LaLuPt2 (Amm2)

LaLuPt2 was built from LaYPt2 (Amm2) by replacing Y by Lu.

Our DFT code relaxed the cell in r2SCAN, with our DFT code's soft PAW datasets, plane waves to 500 eV, Gaussian smearing of 0.1 eV. A copy was also relaxed with the hybrid HSE06 (our DFT code), PBEsol (our DFT code) and r2SCAN+SOC (our DFT code).

Computing times, on virtual CPUs of a shared AMD EPYC server
Method | k-points | One run
r2SCAN (our DFT code) | 9×11×11 | 95 s on 1 CPU
r2SCAN (VASP) | 9×11×11 | not given
PBEsol (our DFT code) | 9×11×11 | 57 s on 2 CPUs
r2SCAN+SOC (our DFT code) | 9×11×11 | 2.6 min on 2 CPUs
HSE06 (our DFT code) | 7×9×9 | 74 s on 6 CPUs
HISS (our DFT code) | 7×9×9 | 76 s on 6 CPUs
One run is the wall time to compute the 4-atom cell from scratch, at fixed geometry with those k-points, plus any analysis of its bands, orbitals and charges, which differs between methods.

The Fermi velocity is from interpolated bands, which at times puts it 10 to 20% too low. HSE06 tends to make a metal's bands too wide and its moments too large, so a GGA is often nearer to measurement. The density of states is a broadened average over interpolated bands, and can be 20% or more from the value at the Fermi level itself.

The crystal is orthorhombic (Amm2). Its primitive cell in extended XYZ format, in Å:
4
Lattice="-4.5012 0 0 0 1.9121 -5.3448 0 -1.9121 -5.3448" pbc="T T T"
Lu -2.251 0 -7.771
La 0 0 -0.015
Pt 0 0 -2.899
Pt -2.251 0 -4.792

At 0 K, r2SCAN finds no imaginary vibration at the zone centre.

Property | r2SCAN | HSE06 | PBEsol | r2SCAN+SOC
Formation energy (eV/atom) | −1.293 | −1.321 | −1.137 | −1.253
Volume per atom (Å³) | 23.00 | 23.18 | 22.30 | 22.92
Bulk modulus (GPa) | n/a | 98 | 106 | n/a
Density of states at E_F (states/eV per atom) | 0.58 | 0.50 | 0.59 | 0.58
Shear modulus (GPa) | n/a | 32 | 33 | n/a
Debye temperature from elasticity (K) | n/a | 186 | 189 | n/a
Highest phonon at Γ (cm⁻¹) | 134 | 135 | 139 | n/a
Mean Fermi velocity (10⁵ m/s) | 5.0 | 5.6 | 4.9 | 4.6

It has no band gap in r2SCAN. It has none in HSE06 or HISS either. Local-orbital PBEsol in the program CP2K has no result, as it failed a test of convergence.